Relaxed structures: InGa4N5

In InGa4N5, one Ga atom in 12 (site 3 of 4) was replaced by Al, Si or Mn. All runs used one cell of 30 atoms, in which the atoms and the lattice relaxed.

InGa4N5 (Cm), relaxed in PBE0-1/3:
{"group": "Cm", "cell": {"a": 10.732, "b": 3.229, "c": 7.937, "beta": 119.45}, "sites": [["Ga", "2a", 0.2053, 0, 0.8108], ["Ga", "2a", 0.2938, 0.5, 0.1952], ["Ga", "2a", 0.4045, 0, 0.6045], ["Ga", "2a", 0.4965, 0.5, 0.9881], ["In", "2a", 0.0987, 0.5, 0.3989], ["N", "2a", 0.0044, 0, 0.747], ["N", "2a", 0.0941, 0.5, 0.1279], ["N", "2a", 0.2157, 0, 0.5758], ["N", "2a", 0.3034, 0.5, 0.956], ["N", "2a", 0.3836, 0, 0.3459]]}

Al substituting for Ga (site 3 of 4) in InGa4N5 (Cm), 1 in 12, relaxed in r2SCAN:
30
Lattice="-5.3795 -4.8516 -0.0014 -5.3795 4.8516 -0.0014 3.9105 0 -6.9267" pbc="T T T"
N -0.954 -3.236 -6.047
N -0.954 0.001 -6.047
N -0.903 3.234 -6.048
Al -4.454 -1.617 -5.579
Ga 0.928 0.009 -5.574
Ga -4.451 1.608 -5.575
N -4.097 -3.191 -4.56
N -4.097 -0.044 -4.56
N -4.075 3.234 -4.537
In -1.98 -3.232 -4.166
In -1.98 -0.002 -4.166
In -1.957 3.234 -4.177
N -1.397 -1.617 -2.929
N -6.781 0 -2.93
N -1.401 1.618 -2.928
Ga -4.86 -3.23 -2.749
Ga -4.86 -0.004 -2.749
Ga -4.857 3.234 -2.743
N -4.346 -1.617 -1.751
N -9.718 0.004 -1.763
N -4.338 1.613 -1.762
Ga -2.432 -1.617 -1.304
Ga -7.809 -0.005 -1.301
Ga -2.429 1.622 -1.3
N -7.344 -1.617 -0.26
N -1.937 -0.002 -0.3
N -7.316 1.619 -0.301
Ga -5.38 -1.617 -0.081
Ga 0.017 -0.005 -0.084
Ga -5.362 1.622 -0.086

Al substituting for Ga (site 3 of 4) in InGa4N5 (Cm), 1 in 12, relaxed in PBEsol:
30
Lattice="-5.377 -4.8507 -0.0011 -5.377 4.8507 -0.0011 3.9091 0 -6.9237" pbc="T T T"
N -0.954 -3.235 -6.042
N -0.954 0.001 -6.042
N -0.905 3.234 -6.044
Al -4.449 -1.617 -5.575
Ga 0.93 0.008 -5.57
Ga -4.447 1.609 -5.571
N -4.092 -3.193 -4.556
N -4.092 -0.041 -4.556
N -4.069 3.234 -4.534
In -1.978 -3.232 -4.165
In -1.978 -0.002 -4.165
In -1.955 3.234 -4.175
N -1.397 -1.617 -2.93
N -6.779 0 -2.931
N -1.402 1.617 -2.93
Ga -4.858 -3.23 -2.748
Ga -4.858 -0.003 -2.748
Ga -4.854 3.234 -2.743
N -4.345 -1.617 -1.75
N -9.715 0.003 -1.761
N -4.338 1.614 -1.76
Ga -2.432 -1.617 -1.305
Ga -7.807 -0.005 -1.301
Ga -2.43 1.621 -1.3
N -7.339 -1.617 -0.263
N -1.936 -0.001 -0.301
N -7.313 1.618 -0.302
Ga -5.378 -1.617 -0.08
Ga 0.016 -0.005 -0.083
Ga -5.361 1.621 -0.084

Al substituting for Ga (site 3 of 4) in InGa4N5 (Cm), 1 in 12, relaxed in PBE0-1/3:
30
Lattice="-5.357 -4.8334 -0.0003 -5.357 4.8334 -0.0003 3.8957 0 -6.8954" pbc="T T T"
N -0.951 -3.223 -6.011
N -0.951 0.001 -6.011
N -0.902 3.222 -6.013
Al -4.433 -1.611 -5.551
Ga 0.926 0.008 -5.548
Ga -4.431 1.603 -5.548
N -4.071 -3.181 -4.536
N -4.071 -0.041 -4.536
N -4.048 3.222 -4.515
In -1.947 3.222 -4.156
In -1.971 -3.22 -4.145
In -1.971 -0.003 -4.145
N -1.394 -1.611 -2.924
N -6.756 0 -2.923
N -1.399 1.611 -2.923
Ga -4.842 -3.218 -2.736
Ga -4.842 -0.004 -2.736
Ga -4.838 3.222 -2.731
N -9.679 0.004 -1.752
N -4.322 1.607 -1.752
N -4.329 -1.611 -1.741
Ga -2.421 -1.611 -1.301
Ga -7.776 -0.004 -1.296
Ga -2.419 1.615 -1.295
N -7.313 -1.611 -0.261
N -1.928 -0.002 -0.3
N -7.285 1.613 -0.3
Ga -5.357 -1.611 -0.076
Ga 0.018 -0.004 -0.081
Ga -5.339 1.615 -0.082

Si substituting for Ga (site 3 of 4) in InGa4N5 (Cm), 1 in 12, relaxed in r2SCAN:
30
Lattice="-5.3859 -4.851 -0.0006 -5.3859 4.851 -0.0006 3.9163 0 -6.9263" pbc="T T T"
N -0.79 3.234 -6.052
N -0.947 -3.239 -6.046
N -0.947 0.005 -6.046
Si -4.468 -1.617 -5.583
Ga 0.935 0.011 -5.583
Ga -4.451 1.606 -5.583
N -4.138 -3.085 -4.621
N -4.138 -0.149 -4.621
N -4.082 3.234 -4.541
In -1.984 -3.236 -4.162
In -1.984 0.002 -4.162
In -1.96 3.234 -4.182
N -1.404 -1.617 -2.925
N -6.796 -0.011 -2.906
N -1.41 1.628 -2.906
Ga -4.868 3.234 -2.751
Ga -4.88 -3.207 -2.749
Ga -4.88 -0.027 -2.749
N -9.723 0.015 -1.783
N -4.337 1.602 -1.782
N -4.361 -1.617 -1.734
Ga -2.434 -1.617 -1.303
Ga -7.828 0.013 -1.29
Ga -2.442 1.604 -1.289
N -1.917 -0.01 -0.29
N -7.303 1.627 -0.29
N -7.413 -1.617 -0.16
Ga 0.037 0.009 -0.095
Ga -5.349 1.608 -0.096
Ga -5.383 -1.617 -0.05

Si substituting for Ga (site 3 of 4) in InGa4N5 (Cm), 1 in 12, relaxed in PBEsol:
30
Lattice="-5.3823 -4.8505 -0.0002 -5.3823 4.8505 -0.0002 3.9141 0 -6.9214" pbc="T T T"
N -0.947 -3.238 -6.038
N -0.947 0.005 -6.038
N -0.793 3.234 -6.045
Si -4.462 -1.617 -5.577
Ga 0.937 0.011 -5.577
Ga -4.446 1.606 -5.578
N -4.131 -3.089 -4.614
N -4.131 -0.145 -4.614
N -4.073 3.234 -4.538
In -1.982 -3.234 -4.159
In -1.982 0 -4.159
In -1.956 3.234 -4.179
N -1.403 -1.617 -2.925
N -6.793 -0.01 -2.909
N -1.411 1.626 -2.908
Ga -4.876 -3.208 -2.747
Ga -4.876 -0.026 -2.747
Ga -4.862 3.234 -2.75
N -9.718 0.015 -1.78
N -4.336 1.602 -1.78
N -4.361 -1.617 -1.732
Ga -2.434 -1.617 -1.303
Ga -7.824 0.013 -1.289
Ga -2.442 1.603 -1.289
N -1.916 -0.01 -0.291
N -7.298 1.626 -0.291
N -7.406 -1.617 -0.164
Ga 0.036 0.009 -0.093
Ga -5.346 1.608 -0.094
Ga -5.381 -1.617 -0.048

Mn substituting for Ga (site 3 of 4) in InGa4N5 (Cm), 1 in 12, spin-polarized, relaxed in r2SCAN:
30
Lattice="-5.3764 -4.8909 0.0263 -5.3764 4.8909 0.0263 3.944 0 -6.9576" pbc="T T T"
N -0.923 -3.25 -6.065
N -0.923 -0.011 -6.065
N -0.911 3.261 -6.022
Ga 0.961 -0.02 -5.59
Ga -4.416 1.651 -5.564
Mn -4.438 -1.63 -5.536
N -4.086 -3.308 -4.515
N -4.086 0.047 -4.515
N -4.051 3.261 -4.512
In -1.954 -3.255 -4.182
In -1.954 -0.005 -4.182
In -1.941 3.261 -4.127
N -1.385 -1.63 -2.943
N -6.765 0.022 -2.904
N -1.389 1.608 -2.931
Ga -4.844 -3.277 -2.718
Ga -4.844 0.017 -2.718
Ga -4.841 3.261 -2.716
N -4.325 -1.63 -1.756
N -9.706 -0.007 -1.694
N -4.329 1.637 -1.72
Ga -2.415 -1.63 -1.311
Ga -7.789 0 -1.264
Ga -2.413 1.631 -1.29
N -7.299 -1.63 -0.304
N -1.931 -0.012 -0.291
N -7.308 1.642 -0.265
Ga -5.364 -1.63 -0.085
Ga 0.022 0.01 -0.08
Ga -5.355 1.62 -0.054

Mn substituting for Ga (site 3 of 4) in InGa4N5 (Cm), 1 in 12, spin-polarized, relaxed in PBEsol:
30
Lattice="-5.3748 -4.8889 0.0253 -5.3748 4.8889 0.0253 3.9416 0 -6.9421" pbc="T T T"
N -0.924 -3.249 -6.049
N -0.924 -0.01 -6.049
N -0.891 3.259 -6.009
Ga 0.961 -0.019 -5.577
Ga -4.414 1.649 -5.552
Mn -4.423 -1.63 -5.529
N -4.089 -3.288 -4.522
N -4.089 0.028 -4.522
N -4.046 3.259 -4.504
In -1.958 -3.254 -4.174
In -1.958 -0.005 -4.174
In -1.936 3.259 -4.127
N -1.387 -1.63 -2.94
N -6.767 0.019 -2.898
N -1.393 1.611 -2.923
Ga -4.845 -3.272 -2.716
Ga -4.845 0.013 -2.716
Ga -4.839 3.259 -2.714
N -4.328 -1.63 -1.752
N -9.704 -0.006 -1.696
N -4.329 1.635 -1.721
Ga -2.416 -1.63 -1.309
Ga -7.792 0.002 -1.257
Ga -2.417 1.628 -1.282
N -7.306 -1.63 -0.279
N -1.931 -0.012 -0.291
N -7.305 1.642 -0.266
Ga -5.362 -1.63 -0.079
Ga 0.023 0.007 -0.076
Ga -5.352 1.623 -0.051

Mn substituting for Ga (site 3 of 4) in InGa4N5 (Cm), 1 in 12, spin-polarized, relaxed in PBE0-1/3:
30
Lattice="-5.3498 -4.8698 0.0179 -5.3498 4.8698 0.0179 3.9138 0 -6.9391" pbc="T T T"
N -0.932 -3.236 -6.045
N -0.932 -0.011 -6.045
N -0.915 3.247 -6.016
Ga 0.948 -0.017 -5.574
Ga -4.402 1.64 -5.556
Mn -4.426 -1.623 -5.546
N -4.061 -3.296 -4.5
N -4.061 0.05 -4.5
N -4.027 3.247 -4.51
In -1.947 -3.242 -4.17
In -1.947 -0.005 -4.17
In -1.935 3.247 -4.123
N -1.385 -1.623 -2.944
N -6.737 0.02 -2.921
N -1.387 1.604 -2.939
Ga -4.824 -3.262 -2.718
Ga -4.824 0.015 -2.718
Ga -4.822 3.247 -2.719
N -4.31 -1.623 -1.752
N -9.665 -0.006 -1.706
N -4.315 1.629 -1.724
Ga -2.406 -1.623 -1.311
Ga -7.754 0.003 -1.285
Ga -2.404 1.621 -1.303
N -7.273 -1.623 -0.334
N -1.924 -0.01 -0.295
N -7.274 1.633 -0.277
Ga -5.342 -1.623 -0.086
Ga 0.019 0.016 -0.082
Ga -5.331 1.608 -0.064
